Relaxed structures: GeSiN2O

In GeSiN2O, one O atom in 8 (next to 1 Ge and 1 Si) was replaced by F, Cl or Se. All runs used one cell of 40 atoms, in which the atoms and the lattice relaxed.

GeSiN2O (Pc), relaxed in HSE06:
{"group": "Pc", "cell": {"a": 5.088, "b": 8.141, "c": 5.669, "beta": 114.5}, "sites": [["Ge", "2a", 0.5262, 0.4694, 0.2048], ["Ge", "2a", 0.9458, 0.1943, 0.8013], ["N", "2a", 0.1853, 0.1524, 0.1452], ["N", "2a", 0.3075, 0.4519, 0.387], ["N", "2a", 0.657, 0.0511, 0.5975], ["N", "2a", 0.7283, 0.2781, 0.2538], ["O", "2a", 0.1927, 0.2099, 0.6543], ["O", "2a", 0.809, 0.3863, 0.8372], ["Si", "2a", 0.0999, 0.2782, 0.3562], ["Si", "2a", 0.5483, 0.0975, 0.2628]]}

GeSiN2O (Pc), relaxed in PBEsol:
{"group": "Pc", "cell": {"a": 5.11, "b": 8.149, "c": 5.684, "beta": 114.77}, "sites": [["Ge", "2a", 0.5261, 0.4692, 0.2045], ["Ge", "2a", 0.9448, 0.1951, 0.7988], ["N", "2a", 0.1831, 0.1511, 0.1438], ["N", "2a", 0.3061, 0.4522, 0.3855], ["N", "2a", 0.6547, 0.0514, 0.5955], ["N", "2a", 0.7279, 0.2772, 0.2546], ["O", "2a", 0.1975, 0.2093, 0.6565], ["O", "2a", 0.8143, 0.3884, 0.8445], ["Si", "2a", 0.0994, 0.2776, 0.3551], ["Si", "2a", 0.5461, 0.0967, 0.2612]]}

GeSiN2O (Pc), relaxed in r2SCAN:
{"group": "Pc", "cell": {"a": 5.093, "b": 8.145, "c": 5.671, "beta": 114.54}, "sites": [["Ge", "2a", 0.526, 0.4694, 0.2043], ["Ge", "2a", 0.9459, 0.1942, 0.8016], ["N", "2a", 0.185, 0.1518, 0.1458], ["N", "2a", 0.3066, 0.452, 0.3861], ["N", "2a", 0.6565, 0.051, 0.5969], ["N", "2a", 0.7282, 0.2779, 0.2534], ["O", "2a", 0.1941, 0.21, 0.6556], ["O", "2a", 0.81, 0.3868, 0.8374], ["Si", "2a", 0.0998, 0.2781, 0.3565], ["Si", "2a", 0.548, 0.0974, 0.2624]]}

F substituting for O (next to 1 Ge and 1 Si) in GeSiN2O (Pc), 1 in 8, spin-polarized, relaxed in HSE06:
40
Lattice="2.6733 0.016 5.1673 0.0135 8.1384 0.0184 -7.5623 -0.0007 5.2112" pbc="T T T"
Si -0.837 5.898 0.747
Ge -0.241 1.559 1.13
O -1.881 1.713 1.771
N -1.8 6.888 1.856
N 0.722 0.321 2.108
N -3.081 3.679 3.165
Si -2.092 2.262 3.314
O -0.636 5.02 3.43
Ge -1.442 6.567 3.645
N -0.394 2.259 3.725
Si -4.586 0.789 3.798
Si 0.512 0.765 3.826
Ge -4.61 3.829 4.127
Ge 0.458 3.832 4.128
N -3.012 1.246 4.392
O -3.049 6.402 4.408
O 2.084 6.514 4.387
N 2.035 1.272 4.522
N -5.553 7.747 4.71
N -0.453 7.73 4.704
O -1.611 3.191 5.796
N -4.253 4.409 5.813
N 0.873 4.495 5.758
O -6.907 3.064 6.03
Si -3.289 5.871 5.959
Ge -2.557 1.718 6.183
Si -5.825 7.324 6.434
Si -0.701 7.367 6.432
N -6.739 5.84 6.451
N -1.641 5.899 6.488
Ge -5.827 4.291 6.744
Ge -0.673 4.376 6.691
N -4.249 6.894 7.039
N -1.638 0.424 7.267
F -4.695 1.62 7.295
N -5.515 3.759 8.443
O -3.072 5.03 8.653
Si -4.588 2.338 8.752
Ge -3.869 6.587 8.83
N -2.878 2.289 8.987

F substituting for O (next to 1 Ge and 1 Si) in GeSiN2O (Pc), 1 in 8, spin-polarized, relaxed in PBEsol:
40
Lattice="2.6731 0.018 5.155 0.019 8.1443 0.0186 -7.608 -0.0057 5.2227" pbc="T T T"
Si -0.84 5.909 0.748
Ge -0.257 1.568 1.167
O -1.936 1.683 1.764
N -1.803 6.902 1.861
N 0.729 0.312 2.115
N -3.094 3.682 3.17
Si -2.118 2.249 3.324
O -0.65 5.013 3.385
N -0.395 2.251 3.671
Ge -1.456 6.568 3.656
Si -4.608 0.778 3.82
Si 0.521 0.752 3.828
Ge -4.629 3.83 4.132
Ge 0.447 3.829 4.119
N -3.035 1.24 4.424
O -3.092 6.408 4.396
O 2.062 6.538 4.361
N 2.038 1.268 4.533
N -5.581 7.749 4.728
N -0.458 7.739 4.71
O -1.605 3.202 5.733
N -4.267 4.399 5.828
N 0.879 4.491 5.755
O -6.949 3.062 5.981
Si -3.313 5.879 5.966
Ge -2.6 1.759 6.225
N -6.776 5.838 6.441
Si -5.857 7.326 6.446
Si -0.713 7.387 6.437
N -1.656 5.912 6.482
Ge -5.863 4.284 6.743
Ge -0.682 4.385 6.679
N -4.274 6.906 7.044
N -1.669 0.425 7.278
F -4.719 1.615 7.305
N -5.557 3.763 8.451
O -3.114 5.014 8.614
Si -4.62 2.344 8.789
Ge -3.907 6.586 8.84
N -2.898 2.287 8.977

F substituting for O (next to 1 Ge and 1 Si) in GeSiN2O (Pc), 1 in 8, spin-polarized, relaxed in r2SCAN:
40
Lattice="2.6747 0.0166 5.169 0.0139 8.143 0.0191 -7.5697 -0.0006 5.2147" pbc="T T T"
Si -0.836 5.901 0.746
Ge -0.241 1.559 1.128
O -1.887 1.713 1.765
N -1.798 6.896 1.854
N 0.723 0.32 2.112
N -3.081 3.682 3.173
Si -2.093 2.261 3.313
O -0.64 5.02 3.43
Ge -1.443 6.573 3.645
N -0.396 2.26 3.729
Si -4.59 0.787 3.802
Si 0.513 0.766 3.83
Ge -4.615 3.831 4.133
Ge 0.458 3.835 4.133
N -3.012 1.24 4.39
O -3.057 6.405 4.405
O 2.08 6.516 4.383
N 2.041 1.268 4.52
N -0.451 7.736 4.71
N -5.557 7.752 4.717
O -1.618 3.194 5.8
N -4.254 4.411 5.823
N 0.876 4.496 5.767
O -6.916 3.07 6.036
Si -3.291 5.876 5.961
Ge -2.562 1.717 6.186
Si -5.83 7.329 6.441
Si -0.701 7.373 6.438
N -6.746 5.845 6.458
N -1.643 5.904 6.493
Ge -0.676 4.378 6.699
Ge -5.833 4.294 6.752
N -4.25 6.904 7.04
N -1.638 0.422 7.274
F -4.709 1.63 7.286
N -5.518 3.764 8.454
O -3.078 5.031 8.656
Si -4.593 2.339 8.751
Ge -3.874 6.593 8.833
N -2.883 2.289 8.99

Cl substituting for O (next to 1 Ge and 1 Si) in GeSiN2O (Pc), 1 in 8, spin-polarized, relaxed in HSE06:
40
Lattice="2.6319 -0.0197 5.146 0.0051 8.2189 -0.0338 -7.6203 -0.0269 5.2806" pbc="T T T"
Si -0.853 5.913 0.737
Ge -0.318 1.581 1.276
O -2.041 1.547 1.834
N -1.81 6.916 1.845
N 0.722 0.263 2.211
N -3.079 3.676 3.177
Si -2.166 2.207 3.324
O -0.714 5.052 3.403
Ge -1.454 6.632 3.633
N -0.494 2.24 3.822
Si -4.688 0.755 3.858
Si 0.52 0.777 3.881
Ge 0.383 3.848 4.04
Ge -4.616 3.84 4.121
O 2.039 6.465 4.344
N -3.062 1.18 4.393
O -3.063 6.5 4.414
N 2.014 1.351 4.566
N -5.634 7.774 4.733
N -0.475 7.796 4.705
O -6.906 3.446 5.563
N 0.786 4.461 5.71
N -4.284 4.505 5.773
O -1.862 3.126 5.976
Si -3.327 5.929 5.952
Ge -2.536 1.524 6.128
Si -0.738 7.366 6.411
N -6.819 5.903 6.538
N -1.671 5.887 6.467
Si -5.899 7.377 6.498
Ge -0.749 4.326 6.677
Ge -5.845 4.379 6.688
Cl -4.595 1.616 6.771
N -4.322 6.875 7.068
N -1.775 0.313 7.28
N -5.691 3.681 8.361
O -3.156 4.987 8.61
N -2.925 2.255 8.944
Ge -3.967 6.545 8.851
Si -4.597 2.633 9.275

Cl substituting for O (next to 1 Ge and 1 Si) in GeSiN2O (Pc), 1 in 8, spin-polarized, relaxed in PBEsol:
40
Lattice="2.6364 -0.0206 5.1451 0.003 8.2187 -0.0341 -7.6613 -0.0251 5.2939" pbc="T T T"
Si -0.862 5.921 0.741
Ge -0.323 1.625 1.289
O -2.085 1.537 1.821
N -1.816 6.925 1.856
N 0.729 0.267 2.211
N -3.088 3.684 3.19
Si -2.186 2.198 3.328
O -0.722 5.041 3.36
Ge -1.467 6.627 3.648
N -0.501 2.231 3.808
Si -4.71 0.749 3.878
Si 0.528 0.767 3.883
Ge 0.379 3.844 4.039
Ge -4.637 3.84 4.129
O 2.013 6.483 4.331
N -3.08 1.173 4.411
O -3.101 6.502 4.411
N 2.023 1.345 4.563
N -0.48 7.798 4.717
N -5.662 7.774 4.752
O -6.95 3.409 5.603
N 0.789 4.455 5.715
N -4.302 4.496 5.79
O -1.882 3.148 5.94
Si -3.349 5.933 5.968
Ge -2.558 1.538 6.154
Si -0.745 7.379 6.424
N -6.856 5.907 6.53
N -1.685 5.896 6.476
Si -5.931 7.388 6.512
Ge -0.756 4.332 6.683
Ge -5.873 4.386 6.703
Cl -4.642 1.609 6.788
N -4.351 6.877 7.084
N -1.796 0.309 7.301
N -5.723 3.691 8.38
O -3.204 4.963 8.599
N -2.946 2.252 8.938
Ge -4.005 6.54 8.875
Si -4.626 2.622 9.271

Cl substituting for O (next to 1 Ge and 1 Si) in GeSiN2O (Pc), 1 in 8, spin-polarized, relaxed in r2SCAN:
40
Lattice="2.6333 -0.0169 5.15 0.0074 8.2259 -0.0305 -7.6282 -0.027 5.2866" pbc="T T T"
Si -0.853 5.92 0.738
Ge -0.318 1.586 1.278
O -2.047 1.553 1.83
N -1.809 6.926 1.847
N 0.724 0.26 2.217
N -3.076 3.681 3.186
Si -2.166 2.209 3.326
O -0.717 5.055 3.407
Ge -1.454 6.641 3.636
N -0.495 2.242 3.83
Si -4.692 0.754 3.862
Si 0.523 0.777 3.887
Ge 0.383 3.854 4.048
Ge -4.618 3.846 4.127
O 2.037 6.474 4.344
N -3.062 1.177 4.393
O -3.07 6.505 4.414
N 2.02 1.349 4.569
N -5.637 7.782 4.743
N -0.473 7.804 4.715
O -6.915 3.448 5.575
N 0.79 4.466 5.72
N -4.287 4.512 5.783
O -1.869 3.135 5.981
Si -3.33 5.936 5.958
Ge -2.537 1.526 6.131
Si -0.739 7.373 6.42
N -6.827 5.908 6.549
N -1.675 5.895 6.477
Si -5.906 7.381 6.51
Ge -0.751 4.332 6.687
Ge -5.851 4.383 6.7
Cl -4.599 1.623 6.778
N -4.325 6.885 7.073
N -1.777 0.313 7.288
N -5.695 3.688 8.376
O -3.163 4.991 8.618
Ge -3.97 6.556 8.859
N -2.927 2.259 8.956
Si -4.6 2.635 9.287
